Relaxed structures: YMn2Al2C

In YMn2Al2C, one C atom in 4 was replaced by N, Si or Ge. All runs used one cell of 24 atoms, in which the atoms and the lattice relaxed.

N substituting for C in YMn2Al2C (P4/mmm), 1 in 4, spin-polarized, relaxed in r2SCAN:
{"group": "I4/mmm", "cell": {"a": 7.772, "c": 11.381}, "sites": [["Al", "16m", 0.2456, 0.2456, 0.1367], ["C", "2a", 0, 0, 0], ["C", "4c", 0, 0.5, 0], ["Mn", "8i", 0, 0.2503, 0], ["Mn", "8j", 0, 0.2482, 0.5], ["N", "2b", 0, 0, 0.5], ["Y", "4d", 0, 0.5, 0.25], ["Y", "4e", 0, 0, 0.2607]]}

N substituting for C in YMn2Al2C (P4/mmm), 1 in 4, spin-polarized, relaxed in PBEsol:
{"group": "I4/mmm", "cell": {"a": 7.726, "c": 11.081}, "sites": [["Al", "16m", 0.2471, 0.2471, 0.1341], ["C", "2a", 0, 0, 0], ["C", "4c", 0, 0.5, 0], ["Mn", "8i", 0, 0.2517, 0], ["Mn", "8j", 0, 0.2451, 0.5], ["N", "2b", 0, 0, 0.5], ["Y", "4d", 0, 0.5, 0.25], ["Y", "4e", 0, 0, 0.2527]]}

N substituting for C in YMn2Al2C (P4/mmm), 1 in 4, spin-polarized, relaxed in HSE06 (doubtful):
{"group": "I4/mmm", "cell": {"a": 8.139, "c": 11.348}, "sites": [["Al", "16m", 0.2434, 0.2434, 0.3598], ["C", "2b", 0, 0, 0.5], ["C", "4c", 0, 0.5, 0], ["Mn", "8i", 0, 0.252, 0], ["Mn", "8j", 0, 0.2488, 0.5], ["N", "2a", 0, 0, 0], ["Y", "4d", 0, 0.5, 0.25], ["Y", "4e", 0, 0, 0.2282]]}

Si substituting for C in YMn2Al2C (P4/mmm), 1 in 4, spin-polarized, relaxed in r2SCAN:
{"group": "I4/mmm", "cell": {"a": 8.021, "c": 11.131}, "sites": [["Al", "16m", 0.2404, 0.2404, 0.1328], ["C", "2b", 0, 0, 0.5], ["C", "4c", 0, 0.5, 0], ["Mn", "8i", 0, 0.2766, 0], ["Mn", "8j", 0, 0.2427, 0.5], ["Si", "2a", 0, 0, 0], ["Y", "4d", 0, 0.5, 0.25], ["Y", "4e", 0, 0, 0.2639]]}

Si substituting for C in YMn2Al2C (P4/mmm), 1 in 4, spin-polarized, relaxed in PBEsol:
{"group": "I4/mmm", "cell": {"a": 7.956, "c": 10.983}, "sites": [["Al", "16m", 0.2429, 0.2429, 0.132], ["C", "2b", 0, 0, 0.5], ["C", "4c", 0, 0.5, 0], ["Mn", "8i", 0, 0.2756, 0], ["Mn", "8j", 0, 0.2429, 0.5], ["Si", "2a", 0, 0, 0], ["Y", "4d", 0, 0.5, 0.25], ["Y", "4e", 0, 0, 0.2656]]}

Si substituting for C in YMn2Al2C (P4/mmm), 1 in 4, spin-polarized, relaxed in HSE06 (doubtful):
{"group": "I4/mmm", "cell": {"a": 8.406, "c": 11.134}, "sites": [["Al", "16m", 0.2411, 0.2411, 0.1363], ["C", "2b", 0, 0, 0.5], ["C", "4c", 0, 0.5, 0], ["Mn", "8i", 0, 0.2773, 0], ["Mn", "8j", 0, 0.2492, 0.5], ["Si", "2a", 0, 0, 0], ["Y", "4d", 0, 0.5, 0.25], ["Y", "4e", 0, 0, 0.2712]]}

Ge substituting for C in YMn2Al2C (P4/mmm), 1 in 4, spin-polarized, relaxed in r2SCAN:
{"group": "I4/mmm", "cell": {"a": 8.375, "c": 11.067}, "sites": [["Al", "16m", 0.2427, 0.2427, 0.3659], ["C", "2a", 0, 0, 0], ["C", "4c", 0, 0.5, 0], ["Ge", "2b", 0, 0, 0.5], ["Mn", "8i", 0, 0.2454, 0], ["Mn", "8j", 0, 0.2816, 0.5], ["Y", "4d", 0, 0.5, 0.25], ["Y", "4e", 0, 0, 0.2309]]}

Ge substituting for C in YMn2Al2C (P4/mmm), 1 in 4, spin-polarized, relaxed in PBEsol:
{"group": "I4/mmm", "cell": {"a": 8.004, "c": 10.978}, "sites": [["Al", "16m", 0.2435, 0.2435, 0.1319], ["C", "2b", 0, 0, 0.5], ["C", "4c", 0, 0.5, 0], ["Ge", "2a", 0, 0, 0], ["Mn", "8i", 0, 0.2792, 0], ["Mn", "8j", 0, 0.2419, 0.5], ["Y", "4d", 0, 0.5, 0.25], ["Y", "4e", 0, 0, 0.2667]]}

Ge substituting for C in YMn2Al2C (P4/mmm), 1 in 4, spin-polarized, relaxed in HSE06:
{"group": "I4/mmm", "cell": {"a": 8.463, "c": 11.112}, "sites": [["Al", "16m", 0.2419, 0.2419, 0.3641], ["C", "2a", 0, 0, 0], ["C", "4c", 0, 0.5, 0], ["Ge", "2b", 0, 0, 0.5], ["Mn", "8i", 0, 0.2491, 0], ["Mn", "8j", 0, 0.2804, 0.5], ["Y", "4d", 0, 0.5, 0.25], ["Y", "4e", 0, 0, 0.2271]]}
